LuInSn2 (P4/nmm)

This crystal was derived from LuZnSn2 (P4/nmm) by replacing Zn by Ga, then replacing Ga by In.

r2SCAN: meta-GGA DFT (our DFT code), gave the structure
PBEsol: plane-wave DFT (our DFT code), relaxed for itself
PET-OMAD-S: machine-learned potential, relaxed for itself

Computing times, on virtual CPUs of a shared AMD EPYC server
Method | k-points | One run
r2SCAN (our DFT code) | 8×8×4 | 60 s on 1 CPU
r2SCAN (VASP) | 8×8×4 | not given
PBEsol (our DFT code) | 8×8×4 | 43 s on 1 CPU
r2SCAN+rVV10+SOC (our DFT code) | 8×8×4 | 57 s on 4 CPUs
HSE06 (our DFT code) | 7×7×3 | 44 s on 6 CPUs
HISS+SOC (our DFT code) | 7×7×3 | 2.3 min on 16 CPUs
PET-OMAD-S | n/a | under 1 s on 1 CPU
One run is the wall time to compute the 8-atom cell from scratch, at fixed geometry with those k-points, plus any analysis of its bands, orbitals and charges, which differs between methods.

The density of states is a broadened average over interpolated bands, and can be 20% or more from the value at the Fermi level itself.

Property | r2SCAN | PBEsol | PET-OMAD-S
Formation energy (eV/atom) | −0.337 | −0.396 | −0.439
Volume per atom (Å³) | 24.58 | 23.89 | 24.10
Bulk modulus (GPa) | n/a | 65 | 66
Density of states at E_F (states/eV per atom) | 0.39 | 0.42 | n/a
Highest phonon at Γ (cm⁻¹) | n/a | 142 | 140

It has no band gap in r2SCAN, and the states at the Fermi level are mainly Sn p and Lu d. It has none in HSE06 or HISS+SOC either.

At 0 K, PBEsol finds no imaginary vibration at the zone centre.

The crystal is tetragonal (P4/nmm). Its primitive cell in fractional coordinates:
a, b, c = 4.405, 4.405, 10.134 Å; α, β, γ = 90°, 90°, 90°
In 0 0 0
In 0.5 0.5 0
Sn 0 0 0.5
Sn 0.5 0.5 0.5
Sn 0.5 0 0.7668
Sn 0 0.5 0.2332
Lu 0.5 0 0.2598
Lu 0 0.5 0.7402